Crystal record: HfRuS4 (Cmmm)

This crystal was derived from HfRuO4 (Cmmm; itself made from RuO2 by substitution) by replacing O by S.

Quantum ESPRESSO relaxed the cell in PBE, with GBRV 1.5 ultrasoft PBE pseudopotentials, cutoffs of 45 Ry for the orbitals and 360 Ry for the density, and Gaussian smearing of 0.1 eV. That geometry also served for r2SCAN (VASP). A copy was also relaxed with the machine-learned potential MACE-MPA-0 and LDA (VASP).

Computing times, on virtual CPUs of a shared server
Method | k-points | One run
PBE (Quantum ESPRESSO) | 7×7×10 | 1.7 min on 8 CPUs
LDA (VASP) | 7×7×10 | not given
r2SCAN (VASP) | 7×7×10 | not given
MACE-MPA-0 | n/a | under 1 s on 1 CPU
One run is the wall time to compute the 6-atom cell from scratch, at fixed geometry with those k-points, plus any analysis of its bands, orbitals and charges, which differs between methods.

A machine-learned potential finds that this structure, once disturbed, distorts and gains at least 31 meV per atom. The formation energy's elemental references include the S8 molecule. The density of states is a broadened average over interpolated bands, and can be 20% or more from the value at the Fermi level itself.

The crystal is orthorhombic (Cmmm). Its primitive cell in POSCAR format:
HfRuS4
1.0
4.0579 4.1157 0
-4.0579 4.1157 0
0 0 3.6434
S Ru Hf
4 1 1
Direct
0.8191 0.1809 0.5
0.1809 0.8191 0.5
0.7066 0.7066 0
0.2934 0.2934 0
0 0 0
0.5 0.5 0.5

At 0 K, local-orbital WC in the program SIESTA finds it unstable, with imaginary vibration at the zone centre (down to 42i cm⁻¹).

Formation energy (eV/atom): PBE gives −0.769, MACE-MPA-0 gives −0.765, LDA gives −0.929
Volume per atom (Å³): PBE gives 20.28, MACE-MPA-0 gives 19.88, LDA gives 19.11
Bulk modulus (GPa): MACE-MPA-0 gives 108
Density of states at E_F (states/eV per atom): PBE gives 0.51, r2SCAN gives 0.43, LDA gives 0.56
Highest phonon at Γ (cm⁻¹): MACE-MPA-0 gives 374

It has no band gap in PBE, and the states at the Fermi level are mainly S p and Ru d.